Relaxed structures from a DFT study of Li on Zr's site in ZrO2 (Pca21)

They can include metastable forms and reference structures, such as a clean host or a free molecule. Learned potentials proposed many of the starting structures, and made any amorphous part.

A periodic cell (LiO64Zr31, charge -2, atomic moments summing to 0.8 μB), relaxed in r2SCAN:
96
Lattice="10.5722 0 0 5.2861 -10.1442 0 5.2861 0 -10.1948" pbc="T T T"
Zr 18.668 -6.215 -10.18
Zr 16.024 -3.874 -10.193
Li 10.682 -9.002 -10.087
O 14.635 -9.942 -8.964
O 11.97 -0.195 -8.963
O 19.869 -9.96 -8.939
O 12.008 -5.252 -8.919
O 17.292 -5.253 -8.914
O 9.366 -4.869 -8.941
O 14.661 -4.882 -8.915
O 6.744 -0.241 -8.883
O 16.584 -7.952 -8.389
O 13.943 -7.262 -8.39
O 8.638 -7.211 -8.355
O 6 -2.879 -8.366
O 11.297 -2.88 -8.376
O 8.668 -2.194 -8.374
O 13.949 -2.205 -8.392
O 11.304 -7.941 -8.13
Zr 13.006 -8.957 -7.687
Zr 18.392 -8.971 -7.73
Zr 15.706 -6.258 -7.659
Zr 7.778 -3.863 -7.657
Zr 13.074 -3.877 -7.66
Zr 10.41 -1.166 -7.696
Zr 5.139 -1.102 -7.73
Zr 10.427 -6.257 -7.638
O 9.184 -9.918 -6.387
O 14.467 -9.946 -6.417
O 11.812 -5.253 -6.353
O 6.507 -5.243 -6.373
O 9.154 -4.859 -6.365
O 14.444 -4.871 -6.374
O 6.521 -0.186 -6.361
O 11.838 -0.19 -6.432
O 7.256 -7.943 -5.869
O 9.901 -7.213 -5.763
O 15.174 -7.237 -5.831
O 7.246 -2.868 -5.826
O 12.532 -2.874 -5.82
O 4.594 -2.165 -5.844
O 9.897 -2.169 -5.843
O 12.579 -7.985 -5.711
Zr 16.059 -8.962 -5.173
Zr 10.76 -8.941 -5.11
Zr 8.105 -6.26 -5.104
Zr 13.398 -6.244 -5.093
Zr 5.46 -3.851 -5.125
Zr 10.751 -3.862 -5.092
Zr 8.121 -1.158 -5.129
Zr 13.409 -1.158 -5.13
O 14.664 -9.921 -3.877
O 11.997 -0.154 -3.889
O 9.368 -9.951 -3.839
O 6.747 -5.223 -3.827
O 12.022 -5.247 -3.81
O 9.38 -4.869 -3.821
O 14.673 -4.872 -3.835
O 6.731 -0.19 -3.83
O 6.017 -7.911 -3.374
O 8.654 -7.254 -3.285
O 5.998 -2.861 -3.285
O 11.293 -2.868 -3.262
O 3.357 -2.18 -3.29
O 8.659 -2.191 -3.327
O 11.287 -7.957 -3.245
O 13.952 -7.228 -3.225
Zr 13.093 -8.972 -2.579
Zr 10.412 -6.253 -2.566
Zr 5.17 -6.247 -2.595
Zr 7.787 -3.845 -2.558
Zr 5.129 -1.157 -2.569
Zr 7.715 -8.951 -2.528
Zr 13.06 -3.868 -2.54
Zr 10.44 -1.116 -2.533
O 14.367 -10.056 -1.383
O 1.34 -0.295 -1.359
O 9.177 -9.901 -1.29
O 11.787 -5.257 -1.267
O 6.47 -5.229 -1.275
O 3.87 -4.896 -1.28
O 9.131 -4.883 -1.277
O 6.492 -0.148 -1.298
O 7.217 -7.857 -0.824
O 4.598 -7.351 -0.77
O 12.602 -7.941 -0.717
O 9.903 -7.238 -0.719
O 1.97 -2.922 -0.688
O 7.225 -2.856 -0.742
O 4.578 -2.163 -0.748
O 9.884 -2.204 -0.741
Zr 10.74 -8.961 -0.026
Zr 8.074 -6.263 -0.012
Zr 5.449 -3.85 -0.017
Zr 2.762 -1.124 -0.04
Zr 8.132 -1.134 -0.025

A periodic cell (LiO128Zr63, charge -3), relaxed in r2SCAN:
192
Lattice="0 10.1442 10.1948 0 10.1442 -10.1948 -10.5722 10.1442 0" pbc="T T T"
O -1.306 10.327 -8.921
O -3.879 15.04 -8.92
O -6.51 15.403 -8.928
O -9.122 20.038 -8.867
O -7.206 18.08 -8.352
O -1.964 13.065 -8.324
Zr -0.167 9.034 -7.726
Zr -2.784 11.305 -7.7
Zr -5.446 14.035 -7.666
Zr -8.106 16.413 -7.649
O -1.41 10.352 -6.371
O -4.075 15.028 -6.374
O -6.719 15.399 -6.373
O -9.363 20.092 -6.35
O -0.709 7.959 -5.822
O -3.337 12.327 -5.809
O -5.984 13.023 -5.838
O -0.696 13.064 -5.753
O -8.631 17.399 -5.807
O -3.361 17.412 -5.837
O -5.997 18.104 -5.817
O -8.598 22.447 -5.727
Zr -2.46 8.962 -5.121
Zr -5.116 11.329 -5.112
Zr -7.77 14.028 -5.093
Zr -2.487 14.031 -5.1
Zr -10.422 16.404 -5.093
Zr -5.126 16.403 -5.11
Zr -7.777 19.114 -5.114
Zr -10.401 21.484 -5.111
O -1.215 5.244 -3.813
O -3.851 9.957 -3.833
O -6.492 10.315 -3.837
O -1.216 10.339 -3.827
O -3.857 15.04 -3.823
O -9.116 15.054 -3.826
O -6.492 15.413 -3.824
O -1.212 15.401 -3.813
O -9.151 20.102 -3.816
O -3.866 20.095 -3.829
O -6.513 20.485 -3.827
O -9.147 25.179 -3.807
O -1.937 7.96 -3.277
O -4.572 12.333 -3.279
O -7.194 13.017 -3.305
O -1.948 13.038 -3.252
O -9.873 17.418 -3.273
O -4.587 17.412 -3.28
O -7.235 18.108 -3.275
O -1.929 18.069 -3.33
O -7.237 23.188 -3.252
O -9.883 22.471 -3.242
Zr -2.805 6.254 -2.565
Zr -5.452 8.969 -2.558
Zr -0.165 8.968 -2.561
Zr -2.806 11.327 -2.567
Zr -5.457 14.029 -2.561
Zr -0.168 14.041 -2.552
Zr -8.096 16.399 -2.558
Zr -2.803 16.418 -2.553
Zr -5.461 19.108 -2.563
Zr -8.101 21.481 -2.561
Zr -0.181 3.82 -2.473
Zr -8.147 11.33 -2.504
O -1.545 20.342 -1.381
O -1.443 5.327 -1.265
O -4.057 9.958 -1.284
O -1.429 10.342 -1.282
O -6.662 10.372 -1.278
O -4.075 15.03 -1.275
O -9.371 15.074 -1.278
O -6.723 15.402 -1.28
O -1.436 15.4 -1.273
O -9.367 20.11 -1.28
O -4.136 20.115 -1.277
O -6.742 20.475 -1.279
O -9.364 25.162 -1.265
O -8.616 12.405 -0.821
O -0.769 2.939 -0.75
O -3.364 7.279 -0.739
O -6.003 7.959 -0.745
O -0.708 7.981 -0.72
O -3.343 12.33 -0.729
O -0.711 13.033 -0.72
O -5.959 13.053 -0.716
O -8.652 17.424 -0.733
O -3.366 17.412 -0.739
O -6.011 18.095 -0.73
O -0.707 18.072 -0.723
O -8.64 22.478 -0.719
O -3.385 22.468 -0.728
O -6.009 23.177 -0.735
O -8.611 27.495 -0.674
Zr -2.438 3.857 -0.015
Zr -5.131 6.264 -0.012
Zr -7.811 9.009 -0.023
Zr -2.488 8.966 -0.017
Zr -5.129 11.331 -0.018
Zr -7.797 14 -0.019
Zr -2.489 14.036 -0.013
Zr -10.428 16.403 -0.01
Zr -5.128 16.399 -0.014
Zr -7.781 19.105 -0.013
Zr -2.472 19.14 -0.007
Zr -10.418 21.477 -0.017
Zr -5.147 21.478 -0.012
Zr -7.772 24.189 -0.013
Zr -10.408 26.553 0.011
Li -10.465 11.535 0.216
O -1.228 5.278 1.276
O -3.866 9.962 1.267
O -6.505 10.33 1.259
O -1.226 10.338 1.262
O -9.158 15.031 1.275
O -3.864 15.03 1.27
O -6.502 15.424 1.284
O -1.223 15.39 1.277
O -9.161 20.102 1.258
O -3.913 20.084 1.26
O -6.527 20.477 1.269
O -9.147 25.157 1.288
O -4.576 7.274 1.81
O -1.942 7.956 1.809
O -4.583 12.338 1.825
O -7.216 13.024 1.81
O -1.944 13.023 1.812
O -9.864 17.411 1.819
O -4.586 17.402 1.826
O -7.232 18.102 1.82
O -1.926 18.071 1.815
O -9.874 22.476 1.811
O -4.584 22.473 1.818
O -7.218 23.167 1.804
O -9.879 27.538 1.841
O -9.853 12.345 2.039
Zr -2.812 6.245 2.53
Zr -5.468 8.964 2.533
Zr -0.172 8.961 2.523
Zr -8.147 11.32 2.517
Zr -2.817 11.331 2.537
Zr -5.464 14.036 2.534
Zr -0.166 14.034 2.542
Zr -8.099 16.394 2.54
Zr -2.804 16.404 2.539
Zr -5.455 19.108 2.53
Zr -8.096 21.474 2.523
Zr -0.167 3.877 2.558
O -1.441 5.278 3.84
O -4.077 9.961 3.816
O -6.717 10.332 3.816
O -1.433 10.324 3.799
O -9.354 15.038 3.841
O -4.08 15.03 3.821
O -6.72 15.408 3.824
O -1.435 15.405 3.826
O -9.355 20.103 3.79
O -4.058 20.096 3.809
O -6.711 20.482 3.812
O -9.377 25.175 3.833
O -0.705 7.955 4.344
O -0.726 13.018 4.34
O -8.638 22.494 4.324
O -3.357 12.333 4.364
O -5.992 13.039 4.375
O -8.638 17.414 4.374
O -3.351 17.407 4.372
O -5.993 18.1 4.361
Zr -2.477 8.957 5.087
Zr -5.134 11.329 5.079
Zr -7.771 14.036 5.103
Zr -2.477 14.031 5.093
Zr -10.414 16.417 5.111
Zr -5.128 16.403 5.086
Zr -7.77 19.12 5.091
Zr -10.409 21.467 5.064
O -1.216 10.342 6.333
O -9.161 20.127 6.318
O -3.863 15.032 6.365
O -6.5 15.408 6.372
O -9.858 22.503 6.842
O -4.607 12.337 6.905
O -1.958 13.015 6.897
O -9.867 17.415 6.936
O -4.583 17.411 6.909
O -7.223 18.097 6.908
Zr -2.806 11.312 7.647
Zr -5.446 14.037 7.637
Zr -0.151 9.021 7.689
Zr -8.105 16.421 7.658
O -9.216 19.96 8.833
O -4.073 15.038 8.91
O -6.712 15.403 8.916

A periodic cell (LiO128Zr63, charge -1), relaxed in r2SCAN:
192
Lattice="0 10.1442 10.1948 0 10.1442 -10.1948 -10.5722 10.1442 0" pbc="T T T"
O -1.29 10.308 -8.907
O -3.895 15.071 -8.882
O -6.502 15.409 -8.908
O -9.127 20.066 -8.875
O -1.91 13.048 -8.391
O -7.202 18.087 -8.369
Zr -0.158 9.021 -7.702
Zr -2.762 11.302 -7.698
Zr -5.462 14.037 -7.634
Zr -8.095 16.42 -7.641
O -1.404 10.356 -6.363
O -4.082 15.045 -6.358
O -6.724 15.393 -6.355
O -9.344 20.09 -6.345
O -0.707 7.97 -5.824
O -3.341 12.342 -5.835
O -5.989 13.021 -5.829
O -8.623 17.407 -5.8
O -3.356 17.421 -5.813
O -5.996 18.106 -5.819
O -0.704 13.071 -5.742
O -8.576 22.443 -5.684
Zr -2.459 8.965 -5.109
Zr -5.098 11.329 -5.117
Zr -7.77 14.01 -5.096
Zr -2.495 14.036 -5.086
Zr -10.413 16.431 -5.111
Zr -5.133 16.411 -5.09
Zr -7.768 19.13 -5.109
Zr -10.393 21.49 -5.111
O -1.188 5.282 -3.796
O -3.857 9.961 -3.829
O -6.505 10.329 -3.84
O -1.217 10.339 -3.822
O -9.123 15.046 -3.817
O -3.867 15.041 -3.807
O -6.504 15.41 -3.81
O -1.216 15.402 -3.803
O -9.15 20.104 -3.811
O -3.853 20.099 -3.827
O -6.498 20.501 -3.823
O -9.141 25.181 -3.798
O -1.934 7.945 -3.274
O -4.575 12.339 -3.285
O -7.204 13.014 -3.289
O -9.852 17.423 -3.279
O -4.588 17.418 -3.264
O -7.218 18.133 -3.265
O -1.922 18.076 -3.32
O -1.955 13.037 -3.245
O -9.883 22.473 -3.23
O -7.214 23.197 -3.231
Zr -0.034 3.875 -2.611
Zr -5.444 8.961 -2.566
Zr -0.165 8.969 -2.566
Zr -8.128 11.261 -2.604
Zr -2.809 11.331 -2.554
Zr -5.467 14.028 -2.557
Zr -8.081 16.442 -2.553
Zr -2.802 16.418 -2.55
Zr -5.442 19.131 -2.553
Zr -8.097 21.486 -2.562
Zr -2.768 6.235 -2.514
Zr -0.169 14.039 -2.541
O -1.521 20.353 -1.371
O -4.069 9.952 -1.275
O -1.434 10.32 -1.274
O -6.697 10.397 -1.281
O -4.085 15.017 -1.255
O -9.332 15.12 -1.283
O -6.694 15.445 -1.264
O -1.44 15.404 -1.259
O -9.368 20.106 -1.276
O -4.107 20.154 -1.275
O -6.727 20.494 -1.278
O -9.365 25.169 -1.256
O -1.407 5.013 -1.235
O -8.899 12.548 -0.875
O -0.74 7.895 -0.766
O -10.377 12.752 -0.836
O -3.329 7.237 -0.7
O -5.993 7.989 -0.744
O -3.393 12.349 -0.732
O -6.117 13.006 -0.739
O -0.728 13.022 -0.72
O -8.639 17.437 -0.714
O -3.356 17.42 -0.737
O -5.99 18.122 -0.716
O -0.695 18.081 -0.716
O -8.627 22.482 -0.712
O -3.215 22.501 -0.719
O -5.956 23.191 -0.717
O -8.617 27.526 -0.688
Zr -5.164 6.306 0.006
Zr -7.819 9.022 -0.019
Zr -2.492 8.967 -0.008
Zr -5.14 11.33 -0.011
Zr -2.49 14.039 0
Zr -7.745 14.136 0.024
Zr -10.418 16.392 0.01
Zr -5.098 16.429 -0.009
Zr -7.764 19.12 -0.014
Zr -2.457 19.142 -0.002
Zr -10.41 21.481 -0.015
Zr -5.116 21.487 -0.006
Zr -7.764 24.19 -0.005
Zr -10.406 26.552 0.019
Zr -2.6 3.942 0.112
Li -10.419 11.145 0.27
O -1.251 5.293 1.285
O -3.868 9.974 1.265
O -6.51 10.339 1.263
O -1.219 10.332 1.255
O -9.162 15.035 1.293
O -3.863 15.036 1.29
O -6.513 15.436 1.28
O -1.214 15.388 1.288
O -9.148 20.104 1.256
O -3.892 20.101 1.267
O -6.493 20.494 1.261
O -9.134 25.162 1.293
O -4.57 7.292 1.824
O -1.937 7.976 1.818
O -4.587 12.348 1.824
O -7.224 13.043 1.792
O -1.938 13.022 1.82
O -9.864 17.411 1.813
O -4.575 17.406 1.832
O -7.227 18.121 1.843
O -1.918 18.065 1.821
O -9.866 22.475 1.813
O -4.529 22.526 1.782
O -7.2 23.167 1.808
O -9.867 27.54 1.849
O -9.852 12.33 2.132
Zr -5.468 8.979 2.541
Zr -0.16 8.969 2.524
Zr -8.133 11.337 2.543
Zr -2.81 11.335 2.538
Zr -0.154 14.034 2.548
Zr -5.436 19.113 2.53
Zr -8.081 21.471 2.512
Zr -0.16 3.879 2.582
Zr -2.799 6.295 2.578
Zr -5.453 14.042 2.556
Zr -8.095 16.417 2.567
Zr -2.792 16.403 2.556
O -4.064 9.97 3.818
O -6.701 10.341 3.823
O -1.416 10.331 3.794
O -6.705 15.416 3.829
O -1.428 15.401 3.844
O -9.331 20.091 3.783
O -4.04 20.101 3.809
O -6.688 20.482 3.806
O -9.369 25.179 3.841
O -1.441 5.272 3.851
O -9.347 15.04 3.853
O -4.065 15.023 3.852
O -0.702 7.95 4.34
O -8.622 22.486 4.296
O -3.331 12.338 4.384
O -5.98 13.041 4.375
O -0.708 13.028 4.359
O -8.634 17.41 4.377
O -3.343 17.41 4.38
O -5.972 18.101 4.374
Zr -10.395 21.46 5.034
Zr -2.461 8.969 5.093
Zr -5.115 11.337 5.089
Zr -7.758 14.045 5.118
Zr -2.455 14.029 5.123
Zr -10.417 16.413 5.125
Zr -5.102 16.405 5.108
Zr -7.744 19.104 5.065
O -1.192 10.342 6.333
O -9.144 20.104 6.304
O -3.822 15.035 6.409
O -6.483 15.411 6.381
O -9.776 22.504 6.754
O -4.555 12.358 6.917
O -9.862 17.417 6.938
O -4.547 17.4 6.947
O -7.207 18.1 6.905
O -1.841 13.015 6.957
Zr -2.765 11.316 7.63
Zr -5.436 14.043 7.649
Zr -0.147 9.014 7.695
Zr -8.103 16.423 7.662
O -9.232 20.039 8.838
O -6.719 15.416 8.932
O -4.098 15.058 8.958

A periodic cell (LiO128Zr63, charge +1), relaxed in r2SCAN:
192
Lattice="0 10.1442 10.1948 0 10.1442 -10.1948 -10.5722 10.1442 0" pbc="T T T"
O -1.289 10.307 -8.893
O -3.86 15.052 -8.905
O -6.491 15.405 -8.912
O -9.118 20.084 -8.871
O -7.203 18.099 -8.363
O -1.923 13.092 -8.31
Zr -0.162 9.01 -7.698
Zr -2.758 11.311 -7.69
Zr -5.448 14.037 -7.638
Zr -8.086 16.419 -7.645
O -1.404 10.354 -6.354
O -4.076 15.044 -6.36
O -6.714 15.403 -6.356
O -9.353 20.13 -6.361
O -8.703 22.543 -5.954
O -0.699 7.969 -5.819
O -3.343 12.333 -5.818
O -5.99 13.027 -5.819
O -0.714 13.04 -5.848
O -8.628 17.405 -5.797
O -3.363 17.426 -5.813
O -5.993 18.105 -5.816
Zr -2.462 8.955 -5.107
Zr -5.082 11.333 -5.129
Zr -7.762 14.023 -5.1
Zr -2.498 14.025 -5.087
Zr -10.413 16.424 -5.11
Zr -5.13 16.405 -5.088
Zr -7.768 19.106 -5.099
Zr -10.416 21.481 -5.1
O -6.492 10.315 -3.856
O -1.189 5.265 -3.797
O -3.854 9.954 -3.825
O -1.215 10.328 -3.813
O -9.144 15.024 -3.809
O -3.865 15.028 -3.811
O -6.506 15.387 -3.808
O -1.213 15.382 -3.801
O -9.143 20.113 -3.822
O -3.846 20.094 -3.816
O -6.494 20.477 -3.826
O -9.132 25.191 -3.792
O -1.928 7.937 -3.27
O -4.584 12.331 -3.276
O -7.233 13.01 -3.254
O -1.929 13.013 -3.279
O -9.852 17.399 -3.254
O -4.581 17.406 -3.259
O -7.215 18.103 -3.268
O -1.9 18.069 -3.314
O -9.847 22.502 -3.302
O -7.209 23.16 -3.3
Zr -8.041 11.19 -2.689
Zr -0.079 3.896 -2.598
Zr -5.425 8.936 -2.553
Zr -0.166 8.958 -2.558
Zr -2.807 11.325 -2.555
Zr -8.073 16.414 -2.561
Zr -2.795 16.407 -2.557
Zr -8.088 21.478 -2.554
Zr -2.772 6.232 -2.515
Zr -5.467 14.019 -2.547
Zr -0.154 14.038 -2.535
Zr -5.437 19.12 -2.547
O -4.063 9.953 -1.27
O -1.431 10.323 -1.27
O -6.69 10.375 -1.29
O -4.073 15.005 -1.256
O -1.429 15.409 -1.257
O -6.658 15.466 -1.258
O -9.363 20.096 -1.275
O -4.1 20.148 -1.271
O -1.501 20.366 -1.34
O -6.727 20.484 -1.278
O -9.355 25.181 -1.251
O -1.378 5.106 -1.234
O -9.277 14.959 -1.246
O -3.33 7.244 -0.709
O -0.722 7.914 -0.74
O -5.988 7.974 -0.735
O -3.415 12.363 -0.739
O -6.207 12.977 -0.745
O -0.734 13.014 -0.732
O -8.629 17.382 -0.716
O -3.342 17.415 -0.742
O -5.987 18.129 -0.707
O -0.673 18.112 -0.695
O -8.641 22.491 -0.734
O -3.227 22.49 -0.692
O -5.975 23.176 -0.735
O -8.623 27.563 -0.71
O -0.292 2.732 -0.515
Li -0.047 0.731 -0.081
Zr -5.143 6.274 -0.01
Zr -7.811 9.016 -0.013
Zr -2.488 8.966 -0.002
Zr -5.129 11.329 -0.016
Zr -2.483 14.043 0.007
Zr -10.389 16.406 0.002
Zr -5.071 16.44 -0.016
Zr -7.767 19.116 -0.011
Zr -2.468 19.136 0.015
Zr -10.408 21.478 -0.008
Zr -5.121 21.486 0
Zr -7.766 24.188 0.002
Zr -10.405 26.556 0.021
Zr -2.519 3.906 0.104
Zr -7.691 14.214 0.091
O -9.597 12.676 0.204
O -1.228 5.326 1.31
O -3.871 9.971 1.267
O -6.497 10.335 1.268
O -1.223 10.345 1.266
O -3.865 15.032 1.294
O -9.157 15.093 1.341
O -6.514 15.43 1.286
O -1.21 15.388 1.29
O -9.144 20.119 1.259
O -3.894 20.102 1.27
O -6.506 20.494 1.257
O -9.133 25.173 1.293
O -9.845 12.475 1.633
O -4.575 7.274 1.82
O -1.95 7.992 1.836
O -4.59 12.346 1.816
O -7.24 13.014 1.772
O -1.936 13.025 1.837
O -9.87 17.446 1.805
O -4.573 17.406 1.826
O -7.229 18.127 1.838
O -1.92 18.062 1.826
O -9.861 22.485 1.827
O -4.54 22.508 1.8
O -7.207 23.174 1.822
O -9.858 27.547 1.845
Zr -5.45 8.958 2.545
Zr -0.164 8.989 2.531
Zr -8.057 11.268 2.533
Zr -2.81 11.332 2.544
Zr -5.429 19.12 2.521
Zr -8.084 21.477 2.53
Zr -0.212 4.03 2.623
Zr -2.823 6.309 2.568
Zr -5.445 14.023 2.575
Zr -0.153 14.038 2.557
Zr -2.795 16.4 2.559
Zr -8.106 16.461 2.599
O -4.067 9.973 3.826
O -6.714 10.332 3.819
O -1.413 10.356 3.819
O -6.733 15.393 3.83
O -1.431 15.396 3.848
O -9.339 20.111 3.792
O -4.033 20.096 3.807
O -6.678 20.483 3.8
O -9.357 25.176 3.842
O -1.448 5.295 3.86
O -4.077 15.014 3.854
O -9.391 15.094 3.882
O -0.703 7.971 4.349
O -3.339 12.345 4.386
O -6.016 13.007 4.361
O -0.688 13.039 4.412
O -8.65 17.429 4.389
O -3.344 17.399 4.386
O -5.981 18.082 4.351
O -8.621 22.467 4.379
Zr -7.728 19.098 5.043
Zr -2.459 8.97 5.099
Zr -5.107 11.333 5.108
Zr -7.787 14.038 5.099
Zr -2.463 14.028 5.127
Zr -5.11 16.397 5.109
Zr -10.402 21.465 5.075
Zr -10.433 16.455 5.171
O -9.138 20.071 6.294
O -1.19 10.341 6.362
O -3.826 15.029 6.402
O -6.487 15.399 6.377
O -4.548 12.35 6.922
O -4.552 17.387 6.944
O -7.202 18.106 6.901
O -1.852 13.023 7
O -9.857 17.422 6.964
O -9.791 22.46 6.963
Zr -2.771 11.306 7.649
Zr -5.435 14.037 7.643
Zr -0.135 9.017 7.705
Zr -8.085 16.421 7.66
O -4.071 15.034 8.946
O -6.71 15.407 8.929
O -9.238 20.18 8.856

A periodic cell (LiO128Zr63, charge -2, atomic moments summing to 0.8 μB), relaxed in r2SCAN:
192
Lattice="0 10.1442 10.1948 0 10.1442 -10.1948 -10.5722 10.1442 0" pbc="T T T"
O -1.295 10.327 -8.922
O -3.872 15.048 -8.913
O -6.502 15.399 -8.924
O -9.123 20.048 -8.873
O -7.201 18.079 -8.359
O -1.962 13.078 -8.33
Zr -0.163 9.033 -7.726
Zr -2.772 11.312 -7.703
Zr -5.45 14.031 -7.656
Zr -8.099 16.411 -7.654
O -1.406 10.358 -6.373
O -4.078 15.034 -6.373
O -6.719 15.396 -6.371
O -9.357 20.093 -6.351
O -0.71 7.969 -5.831
O -3.34 12.333 -5.816
O -5.989 13.022 -5.84
O -0.695 13.065 -5.751
O -8.626 17.401 -5.808
O -3.362 17.415 -5.837
O -5.996 18.105 -5.817
O -8.594 22.449 -5.724
Zr -2.464 8.969 -5.124
Zr -5.112 11.327 -5.114
Zr -7.766 14.021 -5.099
Zr -2.488 14.033 -5.098
Zr -10.416 16.429 -5.12
Zr -5.13 16.403 -5.105
Zr -7.774 19.12 -5.116
Zr -10.397 21.484 -5.109
O -1.212 5.265 -3.832
O -3.853 9.959 -3.836
O -6.494 10.319 -3.841
O -1.216 10.338 -3.83
O -9.139 15.039 -3.821
O -3.861 15.04 -3.821
O -6.504 15.414 -3.824
O -1.212 15.403 -3.813
O -9.151 20.099 -3.816
O -3.868 20.087 -3.837
O -6.51 20.484 -3.826
O -9.143 25.179 -3.806
O -1.938 7.956 -3.283
O -4.573 12.334 -3.28
O -7.199 13.02 -3.304
O -1.948 13.038 -3.253
O -9.874 17.41 -3.278
O -4.59 17.412 -3.279
O -7.235 18.105 -3.273
O -1.927 18.074 -3.333
O -9.88 22.468 -3.238
O -7.227 23.186 -3.246
Zr -0.15 3.887 -2.602
Zr -2.805 6.261 -2.551
Zr -5.452 8.974 -2.566
Zr -0.166 8.967 -2.568
Zr -2.804 11.33 -2.565
Zr -5.461 14.029 -2.558
Zr -0.167 14.04 -2.552
Zr -8.095 16.407 -2.558
Zr -2.803 16.419 -2.553
Zr -5.457 19.11 -2.561
Zr -8.099 21.478 -2.561
Zr -8.148 11.332 -2.503
O -1.534 20.352 -1.386
O -1.442 5.235 -1.271
O -4.054 9.952 -1.285
O -1.424 10.333 -1.285
O -6.663 10.375 -1.281
O -9.409 15.033 -1.272
O -4.079 15.03 -1.271
O -6.738 15.398 -1.279
O -1.437 15.399 -1.271
O -9.366 20.1 -1.279
O -4.125 20.142 -1.286
O -6.738 20.472 -1.279
O -9.363 25.161 -1.264
O -0.729 2.797 -0.751
O -8.637 12.404 -0.807
O -3.351 7.263 -0.727
O -5.999 7.965 -0.75
O -0.718 7.951 -0.742
O -3.342 12.328 -0.727
O -5.968 13.046 -0.716
O -0.709 13.029 -0.72
O -8.65 17.406 -0.736
O -3.368 17.421 -0.743
O -6.009 18.095 -0.734
O -0.703 18.074 -0.727
O -8.627 22.472 -0.715
O -3.283 22.489 -0.731
O -5.974 23.174 -0.732
O -8.607 27.496 -0.673
Zr -2.511 3.919 0.028
Zr -5.146 6.282 -0.008
Zr -7.809 9.011 -0.023
Zr -2.485 8.968 -0.02
Zr -5.125 11.328 -0.017
Zr -7.793 13.997 -0.009
Zr -2.486 14.034 -0.01
Zr -10.424 16.401 -0.007
Zr -5.127 16.399 -0.012
Zr -7.778 19.099 -0.018
Zr -2.463 19.143 -0.01
Zr -10.413 21.476 -0.019
Zr -5.139 21.471 -0.007
Zr -7.767 24.185 -0.012
Zr -10.406 26.551 0.011
Li -10.392 11.38 0.241
O -1.223 5.269 1.266
O -3.861 9.96 1.264
O -6.503 10.331 1.261
O -1.22 10.331 1.255
O -9.153 15.031 1.278
O -3.859 15.031 1.273
O -6.498 15.423 1.286
O -1.217 15.386 1.277
O -9.152 20.1 1.256
O -3.903 20.091 1.257
O -6.514 20.478 1.259
O -9.139 25.153 1.286
O -4.573 7.275 1.814
O -1.934 7.955 1.806
O -4.577 12.338 1.829
O -7.21 13.027 1.815
O -1.939 13.023 1.82
O -9.861 17.411 1.808
O -4.582 17.403 1.824
O -7.228 18.105 1.817
O -1.92 18.072 1.809
O -9.873 22.471 1.814
O -4.567 22.489 1.794
O -7.211 23.163 1.803
O -9.874 27.535 1.845
O -9.85 12.348 2.038
Zr -2.804 6.265 2.549
Zr -5.465 8.968 2.534
Zr -0.162 8.963 2.521
Zr -8.14 11.324 2.522
Zr -2.811 11.329 2.533
Zr -5.458 14.037 2.537
Zr -0.16 14.033 2.543
Zr -8.092 16.396 2.541
Zr -2.8 16.408 2.536
Zr -5.448 19.106 2.53
Zr -8.092 21.472 2.519
Zr -0.161 3.876 2.571
O -1.438 5.28 3.84
O -4.071 9.965 3.812
O -6.71 10.335 3.818
O -1.421 10.329 3.793
O -9.348 15.04 3.843
O -4.072 15.027 3.829
O -6.712 15.411 3.826
O -1.434 15.407 3.821
O -9.347 20.101 3.788
O -4.052 20.1 3.804
O -6.706 20.482 3.806
O -9.372 25.179 3.831
O -0.703 7.955 4.339
O -8.638 22.495 4.316
O -3.344 12.33 4.376
O -5.983 13.043 4.38
O -0.721 13.034 4.363
O -8.636 17.418 4.369
O -3.348 17.41 4.37
O -5.987 18.103 4.364
Zr -2.47 8.959 5.08
Zr -5.131 11.329 5.08
Zr -7.765 14.039 5.106
Zr -2.485 14.038 5.086
Zr -10.41 16.418 5.113
Zr -5.123 16.408 5.09
Zr -7.766 19.121 5.088
Zr -10.403 21.466 5.053
O -1.218 10.351 6.327
O -9.162 20.135 6.318
O -3.851 15.035 6.378
O -6.495 15.41 6.373
O -9.852 22.515 6.834
O -4.588 12.339 6.911
O -1.929 13.033 6.938
O -9.862 17.417 6.934
O -4.576 17.408 6.919
O -7.219 18.098 6.905
Zr -2.795 11.301 7.619
Zr -5.444 14.038 7.634
Zr -0.147 9.02 7.684
Zr -8.102 16.42 7.659
O -9.22 19.967 8.837
O -4.085 15.042 8.929
O -6.713 15.399 8.919
